Computed properties of NbCo3 (I4/mmm)

NbCo3 was modelled from NbAl3 (I4/mmm) by replacing Al by Co.

Method
We optimised the atoms and lattice with plane-wave r2SCAN in our DFT code, keeping the symmetry. For comparison we relaxed it with the hybrid HSE06 (our DFT code), PBEsol (our DFT code) and the machine-learned potential PET-OMat-S.

Computing times, on virtual CPUs of a shared AMD EPYC server
Method | k-points | One run
r2SCAN (our DFT code) | 10×10×10 | 40 s on 1 CPU
PBEsol (our DFT code) | 10×10×10 | 28 s on 1 CPU
r2SCAN+SOC (VASP) | 10×10×10 | not given
r2SCAN (our DFT code, second run) | 10×10×10 | 34 s on 1 CPU
OFR2 (VASP) | 10×10×10 | not given
HSE03 (our DFT code) | 8×8×8 | 60 s on 6 CPUs
HSE06 (our DFT code) | 8×8×8 | 58 s on 6 CPUs
PET-OMat-S | n/a | under 1 s on 1 CPU
One run is the wall time to compute the 4-atom cell from scratch, at fixed geometry with those k-points, plus any analysis of its bands, orbitals and charges, which differs between methods.

r2SCAN tends to overstate a metal's moments. HSE06 tends to make a metal's bands too wide and its moments too large, so a GGA is often nearer to measurement. The density of states is a broadened average over interpolated bands, and can be 20% or more from the value at the Fermi level itself. The spins were started parallel, and another order may lie lower.

Structure
The crystal is tetragonal (I4/mmm). Its primitive cell in extended XYZ format, in Å:
4
Lattice="0 -3.6064 0 -3.6064 0 0 1.8032 -1.8032 -3.7412" pbc="T T T"
Co -1.803 -1.803 0
Co -1.803 -3.606 -1.871
Co 0 -1.803 -1.871
Nb 0 0 0

Properties
Property | Method and value
Formation energy (eV/atom) | r2SCAN gives 0.009, PBEsol gives −0.126, PET-OMat-S gives −0.083
Spin moment per atom (μB) | r2SCAN gives 0.74, HSE06 gives 1.00, PBEsol gives 0.50
Volume per atom (Å³) | r2SCAN gives 12.16, PBEsol gives 11.75, PET-OMat-S gives 12.32
Bulk modulus (GPa) | PBEsol gives 231, PET-OMat-S gives 193
Density of states at E_F (states/eV per atom) | r2SCAN gives 0.88, HSE06 gives 0.39, PBEsol gives 1.11
Shear modulus (GPa) | PBEsol gives 106, PET-OMat-S gives 97
Debye temperature from elasticity (K) | PBEsol gives 487, PET-OMat-S gives 469
Highest phonon at Γ (cm⁻¹) | r2SCAN gives 258, PBEsol gives 244, PET-OMat-S gives 232

It has no band gap in r2SCAN, and the states at the Fermi level are mainly Co d. It has none in HSE03 or HSE06 either.

Stability
At 0 K, r2SCAN finds no imaginary vibration at the zone centre, though the hybrid HSE03 in our DFT code finds it unstable against strain.